Crystal record: Mg3CdTe4 (Pm-3m)

Mg3CdTe4 was modelled from CdTe (Fm-3m) by replacing 75% of the Cd by Mg in an ordered pattern.

How was it computed?
VASP relaxed the cell in r2SCAN, with PBE PAW potentials (Mg, Cd, Te), a 450 eV cutoff, Gaussian smearing of 0.1 eV. A copy was also relaxed with PBEsol (VASP), PBEsol+SOC (our DFT code) and the machine-learned potential PET-OMat-S.

Computing times, on virtual CPUs of a shared AMD EPYC server
Method | k-points | One run
r2SCAN (VASP) | 6×6×6 | not given
PBEsol (VASP) | 6×6×6 | not given
PBEsol+SOC (our DFT code) | 6×6×6 | 66 s on 2 CPUs
TM (VASP) | 6×6×6 | not given
HISS (our DFT code) | 3×3×3 | 52 s on 1 CPU
HSE06 (our DFT code) | 3×3×3 | 48 s on 1 CPU
PET-OMat-S | n/a | under 1 s on 1 CPU
One run is the wall time to compute the 8-atom cell from scratch, at fixed geometry with those k-points, plus any analysis of its bands, orbitals and charges, which differs between methods.

Optical values are for the mean permittivity over polarisations, from direct transitions, broadened by 0.1 eV or more, and lack excitons, local fields and phonons. They have a k-mesh of their own (10×10×10), which can leave them a few per cent off. Free electrons have Gaussian fillings of 0.2 eV here, and an assumed damping of 0.1 eV. In tests on transparent crystals, the index at 589 nm was typically 11% too high in PBEsol and 6% too high in r2SCAN. In tests on known metals, the reflectance of orange or red light was typically 5 points off, but up to 30 in coloured ones such as copper and gold. In tests on known crystals, the index and extinction at 193 nm were typically 0.1 off, and at times 0.6. The density of states is a broadened average over interpolated bands, and can be 20% or more from the value at the Fermi level itself.

Where are the atoms?
Cubic, Pm-3m (No. 221), with a = 5.989 Å
Mg 3d (0, 0, 1/2)
Cd 1b (1/2, 1/2, 1/2)
Te 3c (0, 1/2, 1/2), 1a (0, 0, 0)

What does the calculation predict?
Property | r2SCAN | PBEsol | PBEsol+SOC | PET-OMat-S
Formation energy (eV/atom) | −0.826 | −0.675 | n/a | −0.674
Volume per atom (Å³) | 26.85 | 26.18 | 26.18 | 27.33
Reflectance at 589 nm (%) | 30.0 | 36.6 | n/a | n/a
Refractive index at 589 nm | 3.41 | 4.03 | n/a | n/a
Extinction coefficient at 193 nm | 2.59 | 2.58 | n/a | n/a
Bulk modulus (GPa) | n/a | 52 | 51 | 45
Density of states within 0.4 eV of E_F (states/eV per atom) | 0.19 | 0.24 | 0.26 | n/a
Shear modulus (GPa) | n/a | 29 | 27 | 28
Debye temperature from elasticity (K) | n/a | 257 | 248 | 254

It has no band gap in r2SCAN, and the states at the Fermi level are mainly Te p.

What is known of its stability?
At 0 K, PBEsol finds no imaginary vibration at the zone centre. Its r2SCAN energy of mixing from CdTe and MgTe in the Fm-3m structure is +9 meV/atom.